Relaxed structures: USAs

One point defect at a time was put into USAs: S vacancy; As-on-S antisite; As interstitial. The perfect cell has 24 atoms. In each cell the atoms and the lattice relaxed.

A neutral As-on-S antisite in USAs (P4/nmm), 24-atom cell, spin-polarized, relaxed in PBEsol:
{"group": "I4mm", "cell": {"a": 7.63, "c": 15.873}, "sites": [["As", "2a", 0, 0, 0.4276], ["As", "8d", 0, 0.2505, 0.2507], ["As", "8d", 0, 0.2508, 0.7497], ["S", "2a", 0, 0, 0.9313], ["S", "4b", 0, 0.5, 0.4299], ["S", "8c", 0.25, 0.25, 0.0698], ["U", "2a", 0, 0, 0.1042], ["U", "2a", 0, 0, 0.605], ["U", "4b", 0, 0.5, 0.1026], ["U", "8c", 0.2462, 0.2462, 0.8966]]}

A neutral As-on-S antisite in USAs (P4/nmm), 24-atom cell, spin-polarized, relaxed in r2SCAN:
{"group": "I4mm", "cell": {"a": 7.826, "c": 16.829}, "sites": [["As", "2a", 0, 0, 0.4337], ["As", "8d", 0, 0.2518, 0.7497], ["As", "8d", 0, 0.2521, 0.2502], ["S", "2a", 0, 0, 0.9363], ["S", "4b", 0, 0.5, 0.4351], ["S", "8c", 0.2488, 0.2488, 0.0652], ["U", "2a", 0, 0, 0.1099], ["U", "2a", 0, 0, 0.6084], ["U", "4b", 0, 0.5, 0.1078], ["U", "8c", 0.2487, 0.2487, 0.8914]]}

A neutral As interstitial in USAs (P4/nmm), 24-atom cell, spin-polarized, relaxed in PBEsol:
25
Lattice="0 7.7603 0 -7.7321 0 -0.0118 3.8784 3.8801 7.9741" pbc="T T T"
As -3.971 7.725 0.044
As -0.098 7.725 0.022
As -5.922 1.907 0.066
As -2.038 1.923 0.062
As -3.978 3.845 0.116
As -0.125 3.845 0.076
As -5.922 5.783 0.066
As -2.038 5.766 0.062
U -1.986 7.725 2.346
U -5.955 3.845 2.366
U -2.04 3.845 2.438
U -5.962 7.725 2.377
S -3.966 1.658 2.764
S -3.966 6.032 2.764
S -0.115 1.912 2.954
S -0.115 5.778 2.954
S -4.04 3.845 4.081
S -2.041 7.725 5.147
S 1.84 7.725 5.169
S -1.79 3.845 5.327
As 1.639 3.845 5.428
U -3.941 5.829 5.698
U -0.13 5.873 5.739
U -3.941 9.621 5.698
U -0.13 9.577 5.739
